Relaxed structures: Zn3P2O8

A uniaxial stress strained Zn3P2O8 along [001]. Positive strain is tensile. The atoms and the rest of the lattice relaxed, so that the only stress is the imposed one.

Zn3P2O8 (C2/c), -2.4% uniaxial strain along [001], relaxed in PBE (VASP):
{"group": "C2/c", "cell": {"a": 8.37, "b": 5.712, "c": 15.244, "beta": 104.35}, "sites": [["O", "8f", 0.0001, 0.0224, 0.8522], ["O", "8f", 0.1296, 0.3064, 0.0793], ["O", "8f", 0.2035, 0.4236, 0.781], ["O", "8f", 0.2169, 0.1092, 0.5624], ["P", "8f", 0.1659, 0.071, 0.1289], ["Zn", "4e", 0, 0.2491, 0.75], ["Zn", "8f", 0.2214, 0.0541, 0.4312]]}

Zn3P2O8 (C2/c), -1.2% uniaxial strain along [001], relaxed in PBE (VASP):
{"group": "C2/c", "cell": {"a": 8.359, "b": 5.687, "c": 15.431, "beta": 104.34}, "sites": [["O", "8f", 0.0006, 0.0226, 0.6477], ["O", "8f", 0.1298, 0.3079, 0.0799], ["O", "8f", 0.2018, 0.4257, 0.7831], ["O", "8f", 0.2156, 0.1092, 0.5616], ["P", "8f", 0.1665, 0.0708, 0.1283], ["Zn", "4e", 0, 0.2461, 0.75], ["Zn", "8f", 0.2196, 0.0535, 0.432]]}

Zn3P2O8 (C2/c), +1.2% uniaxial strain along [001], relaxed in PBE (VASP):
{"group": "C2/c", "cell": {"a": 8.334, "b": 5.637, "c": 15.806, "beta": 104.36}, "sites": [["O", "8f", 0.002, 0.0231, 0.6474], ["O", "8f", 0.1301, 0.3115, 0.0811], ["O", "8f", 0.1983, 0.4294, 0.7871], ["O", "8f", 0.2133, 0.1085, 0.5601], ["P", "8f", 0.1677, 0.0708, 0.1272], ["Zn", "4e", 0, 0.2397, 0.75], ["Zn", "8f", 0.2164, 0.0531, 0.4334]]}

Zn3P2O8 (C2/c), +2.4% uniaxial strain along [001], relaxed in PBE (VASP):
{"group": "C2/c", "cell": {"a": 8.318, "b": 5.613, "c": 15.994, "beta": 104.41}, "sites": [["O", "8f", 0.0027, 0.0239, 0.6472], ["O", "8f", 0.1302, 0.313, 0.0816], ["O", "8f", 0.1966, 0.431, 0.789], ["O", "8f", 0.2126, 0.1082, 0.5595], ["P", "8f", 0.1683, 0.0706, 0.1267], ["Zn", "4e", 0, 0.2368, 0.75], ["Zn", "8f", 0.2151, 0.0527, 0.4341]]}

Zn3P2O8 (C2/c), +2.4% uniaxial strain along [001], other dimensions held, relaxed in PBE (VASP):
{"group": "C2/c", "cell": {"a": 8.359, "b": 5.663, "c": 15.994, "beta": 104.68}, "sites": [["O", "8f", 0.0047, 0.0192, 0.6471], ["O", "8f", 0.1335, 0.3097, 0.0794], ["O", "8f", 0.1949, 0.4261, 0.7891], ["O", "8f", 0.2134, 0.1105, 0.5602], ["P", "8f", 0.1701, 0.0713, 0.1263], ["Zn", "4e", 0, 0.2305, 0.75], ["Zn", "8f", 0.2143, 0.0524, 0.4345]]}
